Relaxed structures: RuIr

In RuIr, every Ir atom was replaced by Cu or Mo. Each began in the structure of RuIr, and the atoms and the lattice relaxed within its symmetry.

RuIr (P-6m2), relaxed in optB88-vdW (CP2K):
{"group": "P-6m2", "cell": {"a": 2.743, "c": 4.376}, "sites": [["Ir", "1d", "1/3", "2/3", 0.5], ["Ru", "1a", 0, 0, 0]]}

RuCu (P-6m2), relaxed in LDA (GPAW):
{"group": "P-6m2", "cell": {"a": 2.584, "c": 4.256}, "sites": [["Cu", "1d", "1/3", "2/3", 0.5], ["Ru", "1a", 0, 0, 0]]}

RuCu (P-6m2), relaxed in optB88-vdW (CP2K):
{"group": "P-6m2", "cell": {"a": 2.654, "c": 4.384}, "sites": [["Cu", "1d", "1/3", "2/3", 0.5], ["Ru", "1a", 0, 0, 0]]}

RuMo (P-6m2), relaxed in LDA (GPAW):
{"group": "P-6m2", "cell": {"a": 2.72, "c": 4.364}, "sites": [["Mo", "1d", "1/3", "2/3", 0.5], ["Ru", "1a", 0, 0, 0]]}

RuMo (P-6m2), relaxed in optB88-vdW (CP2K):
{"group": "P-6m2", "cell": {"a": 2.78, "c": 4.459}, "sites": [["Mo", "1d", "1/3", "2/3", 0.5], ["Ru", "1a", 0, 0, 0]]}

RuCu (P-6m2), held on the lattice of RuIr, relaxed in PBEsol (VASP):
{"group": "P-6m2", "cell": {"a": 2.707, "c": 4.32}, "sites": [["Cu", "1d", "1/3", "2/3", 0.5], ["Ru", "1a", 0, 0, 0]]}

RuCu (P-6m2), held on the lattice of RuIr, relaxed in LDA (GPAW):
{"group": "P-6m2", "cell": {"a": 2.687, "c": 4.286}, "sites": [["Cu", "1d", "1/3", "2/3", 0.5], ["Ru", "1a", 0, 0, 0]]}

RuCu (P-6m2), held on the lattice of RuIr, relaxed in r2SCAN (VASP):
{"group": "P-6m2", "cell": {"a": 2.72, "c": 4.338}, "sites": [["Cu", "1d", "1/3", "2/3", 0.5], ["Ru", "1a", 0, 0, 0]]}

RuCu (P-6m2), held on the lattice of RuIr, relaxed in optB88-vdW (CP2K):
{"group": "P-6m2", "cell": {"a": 2.743, "c": 4.376}, "sites": [["Cu", "1d", "1/3", "2/3", 0.5], ["Ru", "1a", 0, 0, 0]]}
